Relaxed structures: Li13Sn5

A uniaxial stress strained Li13Sn5 along [1-100]. Positive strain is tensile. The atoms and the rest of the lattice relaxed, so that the only stress is the imposed one.

Li13Sn5 (P-3m1), relaxed in r2SCAN:
{"group": "P-3m1", "cell": {"a": 4.687, "c": 17.034}, "sites": [["Li", "1b", 0, 0, 0.5], ["Li", "2c", 0, 0, 0.1628], ["Li", "2c", 0, 0, 0.3277], ["Li", "2d", "1/3", "2/3", 0.1106], ["Li", "2d", "1/3", "2/3", 0.2828], ["Li", "2d", "1/3", "2/3", 0.4466], ["Li", "2d", "1/3", "2/3", 0.9462], ["Sn", "1a", 0, 0, 0], ["Sn", "2d", "1/3", "2/3", 0.6088], ["Sn", "2d", "1/3", "2/3", 0.7775]]}

Li13Sn5 (P-3m1), relaxed in PBEsol:
{"group": "P-3m1", "cell": {"a": 4.643, "c": 16.89}, "sites": [["Li", "1b", 0, 0, 0.5], ["Li", "2c", 0, 0, 0.163], ["Li", "2c", 0, 0, 0.3273], ["Li", "2d", "1/3", "2/3", 0.1112], ["Li", "2d", "1/3", "2/3", 0.2832], ["Li", "2d", "1/3", "2/3", 0.4463], ["Li", "2d", "1/3", "2/3", 0.9463], ["Sn", "1a", 0, 0, 0], ["Sn", "2d", "1/3", "2/3", 0.6085], ["Sn", "2d", "1/3", "2/3", 0.7785]]}

Li13Sn5 (P-3m1), -1.6% uniaxial strain along [1-100], relaxed in r2SCAN:
{"group": "C2/m", "cell": {"a": 7.988, "b": 4.709, "c": 17.03, "beta": 90.8}, "sites": [["Li", "2c", 0, 0, 0.5], ["Li", "4i", 0.0001, 0, 0.1628], ["Li", "4i", 0.0005, 0, 0.6725], ["Li", "4i", 0.1662, 0.5, 0.7169], ["Li", "4i", 0.1663, 0.5, 0.0538], ["Li", "4i", 0.1666, 0.5, 0.8891], ["Li", "4i", 0.1669, 0.5, 0.5534], ["Sn", "2a", 0, 0, 0], ["Sn", "4i", 0.1666, 0.5, 0.2225], ["Sn", "4i", 0.1668, 0.5, 0.3912]]}

Li13Sn5 (P-3m1), -1.6% uniaxial strain along [1-100], relaxed in PBEsol:
{"group": "C2/m", "cell": {"a": 7.913, "b": 4.665, "c": 16.889, "beta": 90.79}, "sites": [["Li", "2c", 0, 0, 0.5], ["Li", "4i", 0.0001, 0, 0.163], ["Li", "4i", 0.0003, 0, 0.6729], ["Li", "4i", 0.1662, 0.5, 0.0537], ["Li", "4i", 0.1663, 0.5, 0.7166], ["Li", "4i", 0.1666, 0.5, 0.8886], ["Li", "4i", 0.167, 0.5, 0.5536], ["Sn", "2a", 0, 0, 0], ["Sn", "4i", 0.1666, 0.5, 0.2215], ["Sn", "4i", 0.1668, 0.5, 0.3915]]}

Li13Sn5 (P-3m1), -0.8% uniaxial strain along [1-100], relaxed in r2SCAN:
{"group": "C2/m", "cell": {"a": 8.053, "b": 4.698, "c": 17.031, "beta": 90.4}, "sites": [["Li", "2c", 0, 0, 0.5], ["Li", "4i", 0, 0, 0.1628], ["Li", "4i", 0.0003, 0, 0.6724], ["Li", "4i", 0.1664, 0.5, 0.7171], ["Li", "4i", 0.1665, 0.5, 0.0538], ["Li", "4i", 0.1666, 0.5, 0.8893], ["Li", "4i", 0.1668, 0.5, 0.5534], ["Sn", "2a", 0, 0, 0], ["Sn", "4i", 0.1667, 0.5, 0.2225], ["Sn", "4i", 0.1667, 0.5, 0.3912]]}

Li13Sn5 (P-3m1), -0.8% uniaxial strain along [1-100], relaxed in PBEsol:
{"group": "C2/m", "cell": {"a": 7.977, "b": 4.654, "c": 16.889, "beta": 90.4}, "sites": [["Li", "2c", 0, 0, 0.5], ["Li", "4i", 0.0001, 0, 0.163], ["Li", "4i", 0.0002, 0, 0.6728], ["Li", "4i", 0.1664, 0.5, 0.7167], ["Li", "4i", 0.1665, 0.5, 0.0537], ["Li", "4i", 0.1666, 0.5, 0.8887], ["Li", "4i", 0.1668, 0.5, 0.5536], ["Sn", "2a", 0, 0, 0], ["Sn", "4i", 0.1666, 0.5, 0.2215], ["Sn", "4i", 0.1667, 0.5, 0.3915]]}

Li13Sn5 (P-3m1), +0.8% uniaxial strain along [1-100], relaxed in r2SCAN:
{"group": "C2/m", "cell": {"a": 8.182, "b": 4.675, "c": 17.039, "beta": 90.41}, "sites": [["Li", "2c", 0, 0, 0.5], ["Li", "4i", 0, 0, 0.1628], ["Li", "4i", 0.0003, 0, 0.6722], ["Li", "4i", 0.1666, 0.5, 0.4466], ["Li", "4i", 0.1667, 0.5, 0.1106], ["Li", "4i", 0.1668, 0.5, 0.9462], ["Li", "4i", 0.1671, 0.5, 0.2826], ["Sn", "2a", 0, 0, 0], ["Sn", "4i", 0.1666, 0.5, 0.6088], ["Sn", "4i", 0.1666, 0.5, 0.7775]]}

Li13Sn5 (P-3m1), +0.8% uniaxial strain along [1-100], relaxed in PBEsol:
{"group": "C2/m", "cell": {"a": 8.106, "b": 4.631, "c": 16.895, "beta": 90.43}, "sites": [["Li", "2c", 0, 0, 0.5], ["Li", "4i", 0, 0, 0.163], ["Li", "4i", 0.0002, 0, 0.6726], ["Li", "4i", 0.1666, 0.5, 0.4463], ["Li", "4i", 0.1667, 0.5, 0.1112], ["Li", "4i", 0.1668, 0.5, 0.9464], ["Li", "4i", 0.167, 0.5, 0.283], ["Sn", "2a", 0, 0, 0], ["Sn", "4i", 0.1666, 0.5, 0.6085], ["Sn", "4i", 0.1667, 0.5, 0.7785]]}

Li13Sn5 (P-3m1), +1.6% uniaxial strain along [1-100], relaxed in r2SCAN:
{"group": "C2/m", "cell": {"a": 8.248, "b": 4.662, "c": 17.046, "beta": 90.86}, "sites": [["Li", "2c", 0, 0, 0.5], ["Li", "4i", 0, 0, 0.1628], ["Li", "4i", 0.0006, 0, 0.6721], ["Li", "4i", 0.1665, 0.5, 0.4466], ["Li", "4i", 0.1668, 0.5, 0.1105], ["Li", "4i", 0.1669, 0.5, 0.9462], ["Li", "4i", 0.1675, 0.5, 0.2825], ["Sn", "2a", 0, 0, 0], ["Sn", "4i", 0.1665, 0.5, 0.6088], ["Sn", "4i", 0.1666, 0.5, 0.7774]]}

Li13Sn5 (P-3m1), +1.6% uniaxial strain along [1-100], relaxed in PBEsol:
{"group": "C2/m", "cell": {"a": 8.17, "b": 4.617, "c": 16.901, "beta": 90.89}, "sites": [["Li", "2c", 0, 0, 0.5], ["Li", "4i", 0.0001, 0, 0.1631], ["Li", "4i", 0.0005, 0, 0.6724], ["Li", "4i", 0.1665, 0.5, 0.4463], ["Li", "4i", 0.1667, 0.5, 0.1112], ["Li", "4i", 0.167, 0.5, 0.9463], ["Li", "4i", 0.1673, 0.5, 0.2829], ["Sn", "2a", 0, 0, 0], ["Sn", "4i", 0.1664, 0.5, 0.6085], ["Sn", "4i", 0.1667, 0.5, 0.7784]]}

Li13Sn5 (P-3m1), +1.6% uniaxial strain along [1-100], other dimensions held, relaxed in r2SCAN:
{"group": "C2/m", "cell": {"a": 8.247, "b": 4.687, "c": 17.034, "beta": 90.0}, "sites": [["Li", "2c", 0, 0, 0.5], ["Li", "4i", 0, 0, 0.1627], ["Li", "4i", 0.0004, 0, 0.3279], ["Li", "4i", 0.1664, 0.5, 0.5534], ["Li", "4i", 0.1666, 0.5, 0.8896], ["Li", "4i", 0.1669, 0.5, 0.0538], ["Li", "4i", 0.167, 0.5, 0.7176], ["Sn", "2a", 0, 0, 0], ["Sn", "4i", 0.1664, 0.5, 0.2226], ["Sn", "4i", 0.1669, 0.5, 0.3912]]}

Li13Sn5 (P-3m1), +1.6% uniaxial strain along [1-100], other dimensions held, relaxed in PBEsol:
{"group": "C2/m", "cell": {"a": 8.17, "b": 4.643, "c": 16.89, "beta": 90.0}, "sites": [["Li", "2c", 0, 0, 0.5], ["Li", "4i", 0.0002, 0, 0.837], ["Li", "4i", 0.0003, 0, 0.3276], ["Li", "4i", 0.1663, 0.5, 0.5538], ["Li", "4i", 0.1667, 0.5, 0.8889], ["Li", "4i", 0.1669, 0.5, 0.7172], ["Li", "4i", 0.1671, 0.5, 0.0536], ["Sn", "2a", 0, 0, 0], ["Sn", "4i", 0.1664, 0.5, 0.2215], ["Sn", "4i", 0.1669, 0.5, 0.3915]]}
